Relaxed structures from a DFT study of F on Si's site in Si (Fd-3m); neutral, F relaxed off the site, like an interstitial beside a vacancy

They can include metastable forms, forms that only their symmetry keeps from distorting, and reference structures, such as a clean host or a free molecule. Many lattices were held, and may come from another functional.

A supercell with the defect (1 F and 63 Si atoms, net moment 1 μB), relaxed in r2SCAN:
64
Lattice="0 0 10.8796 0 -10.8796 0 10.8796 0 0" pbc="T T T"
Si 6.117 -10.196 0.682
Si 3.397 -7.468 0.686
Si 8.823 -7.463 0.651
Si 0.677 -4.758 0.682
Si 6.124 -4.764 0.677
Si 3.441 -2.081 0.687
Si 8.828 -2.037 0.686
F 1.218 -10.739 1.189
Si 4.756 -8.84 2.038
Si 10.153 -8.793 2.009
Si 2.04 -6.112 2.043
Si 7.477 -6.117 2.037
Si 10.199 -3.397 2.038
Si 7.472 -0.681 2.043
Si 4.784 -3.424 2.059
Si 2.158 -0.798 2.154
Si 3.433 -10.2 3.436
Si 8.861 -10.201 3.366
Si 0.681 -7.501 3.367
Si 6.121 -7.482 3.395
Si 3.402 -4.766 3.412
Si 8.841 -4.762 3.395
Si 0.68 -2.074 3.436
Si 6.126 -2.042 3.412
Si 7.487 -8.844 4.744
Si 10.203 -6.128 4.744
Si 2.033 -8.843 4.756
Si 4.762 -6.128 4.767
Si 2.05 -3.414 4.785
Si 7.488 -3.402 4.767
Si 4.773 -0.69 4.785
Si 10.203 -0.673 4.756
Si 0.676 -10.196 6.123
Si 6.12 -10.192 6.121
Si 3.387 -7.481 6.122
Si 8.837 -7.477 6.108
Si 0.672 -4.761 6.121
Si 6.117 -4.757 6.123
Si 3.395 -2.035 6.141
Si 8.841 -2.027 6.122
Si 4.742 -8.843 7.486
Si 10.192 -8.832 7.473
Si 2.032 -6.11 7.475
Si 7.477 -6.117 7.477
Si 4.758 -3.398 7.491
Si 10.202 -3.382 7.486
Si 2.03 -0.67 7.493
Si 7.469 -0.672 7.475
Si 8.815 -10.177 8.827
Si 0.657 -7.456 8.827
Si 6.1 -7.47 8.833
Si 3.387 -4.755 8.844
Si 8.83 -4.74 8.833
Si 6.114 -2.027 8.844
Si 3.368 -10.19 8.868
Si 0.67 -2.009 8.868
Si 7.457 -8.828 10.189
Si 2.054 -8.74 10.157
Si 4.752 -6.11 10.203
Si 10.187 -6.097 10.189
Si 2.032 -3.391 10.208
Si 7.469 -3.393 10.203
Si 4.751 -0.672 10.208
Si 10.1 -0.695 10.157

A supercell with the defect (1 F and 63 Si atoms, net moment 1 μB), relaxed in r2SCAN:
64
Lattice="0 0 10.8796 0 -10.8796 0 10.8796 0 0" pbc="T T T"
Si 6.117 -10.198 0.668
Si 3.281 -7.582 0.655
Si 8.814 -7.455 0.652
Si 0.677 -4.759 0.668
Si 6.116 -4.758 0.668
Si 3.426 -2.067 0.68
Si 8.941 -1.923 0.655
F 1.184 -10.706 1.343
Si 4.731 -8.853 2.019
Si 2.025 -6.133 2.024
Si 7.465 -6.107 2.026
Si 4.773 -3.414 2.043
Si 10.212 -3.372 2.019
Si 7.491 -0.667 2.024
Si 10.093 -8.734 2.093
Si 2.17 -0.812 2.208
Si 8.833 -10.19 3.392
Si 0.669 -7.475 3.392
Si 6.102 -7.483 3.367
Si 3.402 -4.783 3.383
Si 8.841 -4.744 3.367
Si 6.142 -2.044 3.383
Si 3.455 -10.208 3.46
Si 0.687 -2.097 3.46
Si 7.455 -8.836 4.741
Si 10.195 -6.096 4.741
Si 2.03 -8.842 4.753
Si 4.758 -6.13 4.752
Si 2.06 -3.445 4.788
Si 7.488 -3.399 4.752
Si 4.804 -0.701 4.788
Si 10.2 -0.672 4.753
Si 0.677 -10.198 6.114
Si 6.127 -10.189 6.135
Si 3.389 -7.483 6.114
Si 8.812 -7.454 6.073
Si 0.668 -4.768 6.135
Si 6.117 -4.759 6.108
Si 3.419 -2.06 6.118
Si 8.842 -2.031 6.114
Si 10.166 -8.807 7.422
Si 4.739 -8.843 7.482
Si 2.033 -6.122 7.479
Si 7.469 -6.11 7.475
Si 4.767 -3.409 7.491
Si 10.201 -3.38 7.482
Si 2.05 -0.692 7.45
Si 7.481 -0.674 7.479
Si 3.368 -10.207 8.835
Si 8.84 -10.162 8.808
Si 0.642 -7.482 8.808
Si 6.098 -7.476 8.831
Si 3.387 -4.764 8.843
Si 8.835 -4.74 8.831
Si 0.686 -2.009 8.835
Si 6.123 -2.028 8.843
Si 1.883 -8.938 10.13
Si 10.297 -0.525 10.13
Si 7.464 -8.83 10.184
Si 4.709 -6.155 10.203
Si 10.188 -6.106 10.184
Si 2.03 -3.389 10.197
Si 7.513 -3.351 10.203
Si 4.747 -0.672 10.197

A supercell with the defect (1 F and 215 Si atoms, net moment 1 μB), relaxed in r2SCAN:
216
Lattice="0 0 16.3194 0 -16.3194 0 16.3194 0 0" pbc="T T T"
Si 3.225 -13.086 0.646
Si 14.446 -1.865 0.646
Si 6.11 -15.647 0.678
Si 11.569 -15.628 0.673
Si 8.833 -12.92 0.675
Si 14.243 -12.884 0.661
Si 0.669 -10.209 0.673
Si 6.068 -10.249 0.671
Si 11.54 -10.18 0.676
Si 3.397 -7.484 0.676
Si 8.834 -7.474 0.675
Si 14.279 -7.473 0.675
Si 0.688 -4.75 0.678
Si 6.126 -4.766 0.681
Si 11.609 -4.709 0.671
Si 3.422 -2.062 0.69
Si 8.844 -2.037 0.676
F 1.167 -16.128 1.461
Si 4.719 -14.305 2.024
Si 10.2 -14.275 2.033
Si 2.019 -11.593 2.02
Si 7.464 -11.567 2.034
Si 12.895 -11.536 2.035
Si 4.751 -8.852 2.034
Si 10.187 -8.827 2.039
Si 15.635 -8.84 2.033
Si 2.041 -6.12 2.037
Si 7.482 -6.122 2.041
Si 12.926 -6.105 2.034
Si 10.212 -3.391 2.034
Si 15.665 -3.36 2.025
Si 7.479 -0.681 2.037
Si 12.953 -0.659 2.021
Si 15.527 -14.168 2.099
Si 4.776 -3.416 2.054
Si 2.185 -0.825 2.252
Si 8.841 -15.638 3.391
Si 14.28 -15.63 3.408
Si 0.671 -12.92 3.408
Si 6.092 -12.929 3.376
Si 11.56 -12.919 3.395
Si 3.387 -10.222 3.378
Si 8.831 -10.202 3.391
Si 14.279 -10.201 3.395
Si 0.679 -7.481 3.391
Si 6.122 -7.494 3.392
Si 11.562 -7.472 3.391
Si 3.41 -4.778 3.407
Si 8.854 -4.762 3.393
Si 14.289 -4.732 3.376
Si 6.138 -2.05 3.407
Si 11.582 -2.028 3.378
Si 3.475 -15.658 3.491
Si 0.699 -2.115 3.491
Si 7.466 -14.282 4.743
Si 4.751 -11.564 4.75
Si 2.035 -8.852 4.745
Si 15.641 -6.106 4.743
Si 12.924 -3.391 4.75
Si 10.211 -0.675 4.745
Si 2.037 -14.288 4.765
Si 12.914 -14.277 4.769
Si 10.194 -11.559 4.752
Si 15.637 -11.554 4.769
Si 7.479 -8.845 4.759
Si 12.919 -8.835 4.752
Si 4.769 -6.136 4.761
Si 10.205 -6.119 4.759
Si 2.069 -3.455 4.821
Si 7.496 -3.409 4.761
Si 4.815 -0.709 4.821
Si 15.648 -0.677 4.766
Si 0.683 -15.642 6.13
Si 6.152 -15.639 6.149
Si 11.55 -15.634 6.123
Si 3.395 -12.918 6.117
Si 8.825 -12.919 6.104
Si 14.275 -12.915 6.12
Si 0.675 -10.19 6.123
Si 6.114 -10.206 6.113
Si 11.555 -10.195 6.11
Si 3.399 -7.497 6.111
Si 8.841 -7.481 6.116
Si 14.279 -7.466 6.105
Si 0.68 -4.792 6.149
Si 6.129 -4.769 6.117
Si 11.566 -4.754 6.114
Si 8.857 -2.039 6.112
Si 14.278 -2.035 6.117
Si 3.418 -2.058 6.15
Si 4.76 -14.278 7.477
Si 10.18 -14.276 7.473
Si 15.635 -14.275 7.478
Si 2.036 -11.554 7.477
Si 7.473 -11.561 7.476
Si 12.911 -11.551 7.475
Si 4.758 -8.847 7.479
Si 10.198 -8.838 7.478
Si 15.636 -8.821 7.473
Si 2.045 -6.149 7.492
Si 7.484 -6.124 7.483
Si 12.921 -6.114 7.476
Si 4.778 -3.418 7.497
Si 10.207 -3.398 7.479
Si 15.638 -3.4 7.477
Si 2.045 -0.685 7.485
Si 7.509 -0.684 7.492
Si 12.914 -0.676 7.477
Si 3.405 -15.64 8.837
Si 14.274 -15.636 8.833
Si 0.677 -12.914 8.833
Si 6.116 -12.92 8.841
Si 11.54 -12.911 8.824
Si 3.396 -10.201 8.842
Si 8.834 -10.199 8.835
Si 14.271 -10.18 8.824
Si 6.118 -7.485 8.838
Si 11.559 -7.474 8.835
Si 3.406 -4.781 8.841
Si 8.845 -4.759 8.839
Si 14.28 -4.756 8.841
Si 0.68 -2.045 8.837
Si 6.141 -2.046 8.841
Si 11.561 -2.036 8.843
Si 8.845 -15.635 8.855
Si 0.676 -7.485 8.855
Si 2.037 -14.278 10.188
Si 7.469 -14.28 10.206
Si 12.9 -14.271 10.176
Si 4.755 -11.561 10.202
Si 10.188 -11.556 10.2
Si 15.631 -11.539 10.176
Si 2.036 -8.845 10.209
Si 7.476 -8.842 10.201
Si 12.916 -8.828 10.2
Si 4.762 -6.131 10.21
Si 10.202 -6.116 10.201
Si 15.64 -6.109 10.207
Si 2.043 -3.413 10.186
Si 7.492 -3.402 10.21
Si 12.922 -3.395 10.202
Si 4.773 -0.683 10.186
Si 10.206 -0.676 10.209
Si 15.637 -0.677 10.189
Si 0.676 -15.636 11.543
Si 14.25 -12.89 11.51
Si 3.417 -2.057 11.524
Si 6.109 -15.643 11.566
Si 11.562 -15.627 11.56
Si 3.391 -12.925 11.558
Si 8.826 -12.917 11.562
Si 0.668 -10.202 11.56
Si 6.113 -10.202 11.562
Si 11.549 -10.189 11.555
Si 3.397 -7.488 11.57
Si 8.837 -7.477 11.557
Si 14.277 -7.466 11.563
Si 6.125 -4.765 11.563
Si 11.562 -4.753 11.563
Si 0.684 -4.749 11.566
Si 8.848 -2.036 11.571
Si 14.285 -2.031 11.559
Si 15.604 -14.244 12.848
Si 4.736 -14.289 12.926
Si 10.191 -14.273 12.918
Si 2.027 -11.568 12.915
Si 7.461 -11.563 12.928
Si 12.908 -11.548 12.908
Si 4.751 -8.853 12.932
Si 10.192 -8.832 12.922
Si 15.633 -8.831 12.918
Si 2.039 -6.116 12.924
Si 7.482 -6.122 12.925
Si 12.923 -6.101 12.929
Si 4.761 -3.401 12.914
Si 10.213 -3.391 12.932
Si 15.649 -3.376 12.927
Si 2.06 -0.7 12.864
Si 7.476 -0.679 12.924
Si 12.928 -0.667 12.916
Si 14.291 -15.592 14.244
Si 0.633 -12.932 14.244
Si 3.353 -15.66 14.27
Si 8.837 -15.637 14.281
Si 6.094 -12.934 14.285
Si 11.549 -12.907 14.271
Si 3.382 -10.223 14.287
Si 8.827 -10.198 14.278
Si 14.267 -10.189 14.271
Si 0.678 -7.477 14.28
Si 6.113 -7.483 14.281
Si 11.557 -7.467 14.278
Si 3.397 -4.751 14.28
Si 8.843 -4.753 14.282
Si 14.294 -4.734 14.286
Si 0.701 -1.993 14.27
Si 6.111 -2.038 14.28
Si 11.583 -2.023 14.287
Si 1.782 -14.48 15.565
Si 7.47 -14.283 15.641
Si 12.913 -14.265 15.622
Si 10.189 -11.551 15.637
Si 15.624 -11.553 15.622
Si 7.453 -8.857 15.642
Si 2.032 -8.845 15.64
Si 12.911 -8.83 15.637
Si 4.755 -6.117 15.64
Si 10.217 -6.093 15.642
Si 15.643 -6.11 15.641
Si 2.036 -3.383 15.636
Si 7.477 -3.395 15.64
Si 4.743 -0.676 15.636
Si 10.205 -0.672 15.64
Si 15.84 -0.422 15.565
Si 4.667 -11.651 15.652
Si 13.011 -3.307 15.653

A supercell with the defect (1 F and 63 Si atoms, net moment 1 μB), relaxed in HSE06:
64
Lattice="0 0 10.8634 0 -10.8634 0 10.8634 0 0" pbc="T T T"
Si 3.231 -7.615 0.64
Si 8.972 -1.873 0.64
Si 6.109 -10.181 0.666
Si 8.792 -7.435 0.651
Si 0.676 -4.751 0.666
Si 6.105 -4.747 0.667
Si 3.421 -2.064 0.685
F 1.183 -10.687 1.404
Si 4.712 -8.844 2.009
Si 2.019 -6.132 2.015
Si 7.449 -6.091 2.027
Si 4.767 -3.409 2.046
Si 10.201 -3.354 2.009
Si 7.49 -0.661 2.015
Si 10.067 -8.709 2.097
Si 2.181 -0.823 2.235
Si 8.815 -10.171 3.395
Si 0.666 -7.457 3.395
Si 6.083 -7.472 3.355
Si 3.397 -4.786 3.375
Si 8.83 -4.725 3.355
Si 6.143 -2.039 3.374
Si 3.466 -10.195 3.472
Si 0.689 -2.108 3.472
Si 2.027 -8.828 4.748
Si 7.432 -8.819 4.735
Si 4.75 -6.122 4.748
Si 10.177 -6.074 4.735
Si 7.48 -3.392 4.748
Si 10.185 -0.67 4.748
Si 2.061 -3.456 4.791
Si 4.815 -0.703 4.791
Si 0.676 -10.182 6.105
Si 6.12 -10.17 6.143
Si 3.382 -7.471 6.109
Si 8.788 -7.43 6.053
Si 0.665 -4.762 6.143
Si 6.109 -4.751 6.098
Si 3.425 -2.067 6.104
Si 8.829 -2.024 6.109
Si 10.14 -8.782 7.392
Si 2.056 -0.698 7.426
Si 4.722 -8.827 7.482
Si 2.029 -6.12 7.481
Si 7.454 -6.096 7.469
Si 4.765 -3.407 7.487
Si 10.185 -3.364 7.483
Si 7.478 -0.671 7.482
Si 3.351 -10.199 8.823
Si 8.838 -10.133 8.792
Si 0.628 -7.48 8.792
Si 6.084 -7.462 8.822
Si 3.383 -4.759 8.836
Si 8.82 -4.726 8.822
Si 0.694 -1.992 8.823
Si 6.117 -2.025 8.836
Si 1.783 -9.014 10.116
Si 10.372 -0.425 10.116
Si 7.453 -8.813 10.168
Si 4.684 -6.162 10.198
Si 10.171 -6.095 10.168
Si 2.028 -3.38 10.184
Si 7.519 -3.326 10.198
Si 4.737 -0.67 10.184

A supercell with the defect (1 F and 63 Si atoms, net moment 1 μB), relaxed in PBEsol:
64
Lattice="0 0 10.8716 0 -10.8716 0 10.8716 0 0" pbc="T T T"
Si 3.227 -7.618 0.639
Si 8.808 -7.449 0.642
Si 8.977 -1.868 0.639
Si 6.114 -10.189 0.668
Si 0.676 -4.755 0.668
Si 6.117 -4.758 0.668
Si 3.434 -2.075 0.685
F 1.197 -10.709 1.364
Si 4.711 -8.848 2.006
Si 10.116 -8.757 2.04
Si 2.022 -6.135 2.02
Si 7.465 -6.106 2.029
Si 10.207 -3.352 2.006
Si 7.494 -0.663 2.02
Si 4.778 -3.419 2.05
Si 2.196 -0.837 2.241
Si 8.835 -10.174 3.381
Si 0.661 -7.476 3.38
Si 6.086 -7.479 3.353
Si 3.399 -4.787 3.381
Si 8.838 -4.727 3.353
Si 6.147 -2.041 3.381
Si 3.468 -10.2 3.478
Si 0.687 -2.109 3.477
Si 2.023 -8.835 4.749
Si 7.441 -8.828 4.729
Si 10.187 -6.082 4.728
Si 10.194 -0.665 4.75
Si 4.755 -6.129 4.752
Si 2.064 -3.458 4.801
Si 7.488 -3.396 4.752
Si 4.817 -0.705 4.801
Si 8.79 -7.431 6.049
Si 0.675 -10.188 6.116
Si 3.383 -7.478 6.111
Si 6.112 -4.753 6.105
Si 3.422 -2.063 6.118
Si 8.837 -2.024 6.111
Si 6.128 -10.175 6.151
Si 0.662 -4.769 6.151
Si 10.142 -8.783 7.394
Si 2.052 -0.693 7.446
Si 4.719 -8.835 7.491
Si 2.033 -6.126 7.488
Si 7.459 -6.1 7.473
Si 4.767 -3.408 7.495
Si 10.194 -3.36 7.491
Si 7.485 -0.674 7.488
Si 3.338 -10.192 8.849
Si 8.846 -10.141 8.801
Si 0.629 -7.487 8.801
Si 6.084 -7.465 8.827
Si 3.383 -4.76 8.846
Si 8.824 -4.725 8.827
Si 0.679 -1.979 8.849
Si 6.119 -2.024 8.846
Si 1.759 -9.021 10.158
Si 7.454 -8.819 10.171
Si 4.685 -6.165 10.208
Si 10.178 -6.095 10.17
Si 2.025 -3.379 10.193
Si 7.524 -3.326 10.208
Si 4.738 -0.666 10.193
Si 10.38 -0.399 10.158
